Relaxed structures: Al2O3

Films of Al2O3 with (11-20) faces were cut to different thicknesses. Each has the bulk's composition, and bare surfaces. The in-plane lattice was held at the bulk's, and all atoms relaxed.

The (11-20) surface of Al2O3 (R3m), 4.5 Å film, relaxed in PBEsol (Quantum ESPRESSO):
15
Lattice="6.0366 0.0006 0 -1.5117 5.0082 0 0 0 16.0128" pbc="T T F"
O 1.016 0.21 5.917
O 2.608 3.25 6.374
Al 4.421 3.929 6.391
O 4.98 2.304 6.483
Al 1.972 1.492 6.619
O 2.905 0.604 8.006
Al 5.362 1.598 8.006
O 1.044 2.263 8.006
Al 2.071 3.934 8.006
O 3.881 4.751 8.006
Al 1.972 1.492 9.393
O 4.98 2.304 9.53
O 2.608 3.25 9.639
Al 4.421 3.929 9.622
O 1.016 0.21 10.096

The (11-20) surface of Al2O3 (R3m), 6.0 Å film, relaxed in PBEsol (Quantum ESPRESSO):
20
Lattice="6.0366 0.0006 0 -1.5117 5.0082 0 0 0 17.5192" pbc="T T F"
O 2.598 3.153 6.282
O 0.391 0.522 6.44
Al 4.23 3.896 6.672
Al 1.875 1.536 6.751
O 3.393 0.617 6.881
O -0.502 2.83 6.859
Al 5.025 1.286 7.57
Al 1.75 3.992 7.786
O 3.569 4.461 8.328
O 1.554 2.223 8.39
O 0.798 4.727 9.129
O 4.325 1.956 9.191
Al 2.506 1.487 9.733
Al 4.269 3.79 9.949
O 2.637 3.121 10.638
O 0.254 0.325 10.661
Al 4.986 1.391 10.847
Al 1.119 4.04 10.768
O -0.365 3.026 11.08
O 3.354 0.649 11.237

The (11-20) surface of Al2O3 (R3m), 7.5 Å film, relaxed in PBEsol (Quantum ESPRESSO):
25
Lattice="6.0366 0.0006 0 -1.5117 5.0082 0 0 0 19.0257" pbc="T T F"
O 0.98 0.284 5.898
Al 4.341 4.034 6.411
O 5.037 2.475 6.473
O 2.48 3.327 6.514
Al 1.899 1.558 6.667
O 3.157 0.797 7.848
Al 5.177 1.525 7.895
O 4.061 4.806 8.023
O 0.959 2.089 8.146
Al 1.607 3.933 8.065
Al 2.146 1.414 9.513
O 4.769 2.179 9.513
O 2.608 3.358 9.513
Al 4.479 3.945 9.513
O 0.269 4.492 9.513
O 0.959 2.089 10.88
Al 1.607 3.933 10.96
O 4.061 4.806 11.003
Al 5.177 1.525 11.131
O 3.157 0.797 11.177
Al 1.899 1.558 12.359
O 2.48 3.327 12.512
O 5.037 2.475 12.553
Al 4.341 4.034 12.614
O 0.98 0.284 13.127

The (11-20) surface of Al2O3 (R3m), 9.0 Å film, relaxed in PBEsol (Quantum ESPRESSO):
30
Lattice="6.0366 0.0006 0 -1.5117 5.0082 0 0 0 20.5321" pbc="T T F"
O 0.931 0.325 5.933
O 5.037 2.506 6.446
Al 4.314 4.051 6.426
O 2.469 3.345 6.536
Al 1.898 1.576 6.685
O 3.156 0.82 7.846
Al 5.184 1.546 7.855
O 4.003 4.814 8.048
Al 1.608 3.958 8.104
O 0.961 2.097 8.163
Al 2.135 1.43 9.533
O 4.839 2.24 9.463
Al 4.431 3.953 9.527
O 0.226 4.507 9.489
O 2.554 3.36 9.597
O 3.309 0.856 10.935
Al 5.187 1.449 11.005
O 0.982 2.002 11.043
Al 1.38 3.934 10.999
O 4.083 4.744 11.07
Al 2.364 1.454 12.428
O 0.205 4.601 12.369
O 4.759 2.31 12.484
O 2.4 3.324 12.686
Al 4.429 4.05 12.677
Al 1.142 4.08 13.847
O 3.225 0.841 13.996
O 5.792 0.002 14.087
Al 5.069 1.547 14.106
O 0.175 2.829 14.599
